Monoclinic Ti2IrSi2 from first principles

The starting structure is a calculated one from the Alexandria database (agm002316273).

Method
We optimised the atoms and lattice with plane-wave r2SCAN in our DFT code, keeping the symmetry. We then ran the hybrid HSE06 (our DFT code) on the result. For comparison we relaxed it with PBEsol (our DFT code) and the machine-learned potential PET-OMAD-S.

Computing times, on virtual CPUs of a shared AMD EPYC server
Method | k-points | One run
r2SCAN (our DFT code) | 8×8×4 | 66 s on 1 CPU
r2SCAN (VASP) | 8×8×4 | not given
PBEsol (our DFT code) | 8×8×4 | 49 s on 1 CPU
MGGAC (VASP) | 8×8×4 | not given
r2SCAN+SOC (our DFT code) | 8×8×4 | 68 s on 2 CPUs
HSE06 (our DFT code) | 8×8×4 | 56 s on 6 CPUs
PET-OMAD-S | n/a | under 1 s on 1 CPU
One run is the wall time to compute the 10-atom cell from scratch, at fixed geometry with those k-points, plus any analysis of its bands, orbitals and charges, which differs between methods.

HSE06 tends to make a metal's bands too wide and its moments too large, so a GGA is often nearer to measurement. The density of states is a broadened average over interpolated bands, and can be 20% or more from the value at the Fermi level itself.

Structure
The crystal is monoclinic (C2/m). Its primitive cell in POSCAR format:
Ti2IrSi2
1.0
4.8689 -1.9315 -0.0099
4.8689 1.9315 -0.0099
-4.2232 0 7.9431
Si Ti Ir
4 4 2
Direct
0.366 0.366 0.9223
0.634 0.634 0.0777
0.47 0.47 0.617
0.53 0.53 0.383
0.0098 0.0098 0.1816
0.9902 0.9902 0.8184
0.18 0.18 0.5985
0.82 0.82 0.4015
0.281 0.281 0.1341
0.719 0.719 0.8659

Properties
Property | Method and value
Formation energy (eV/atom) | r2SCAN gives −0.876, PBEsol gives −0.878, PET-OMAD-S gives −0.892
Volume per atom (Å³) | r2SCAN gives 14.92, PBEsol gives 14.72, PET-OMAD-S gives 14.73
Bulk modulus (GPa) | PBEsol gives 181, PET-OMAD-S gives 168
Density of states at E_F (states/eV per atom) | r2SCAN gives 0.62, HSE06 gives 0.44, PBEsol gives 0.67
Shear modulus (GPa) | PBEsol gives 88, PET-OMAD-S gives 86
Debye temperature from elasticity (K) | PBEsol gives 456, PET-OMAD-S gives 451

It has no band gap in r2SCAN, and the states at the Fermi level are mainly Ti d. It has none in HSE06 either.

Stability
At 0 K, PBEsol finds no imaginary vibration at the zone centre.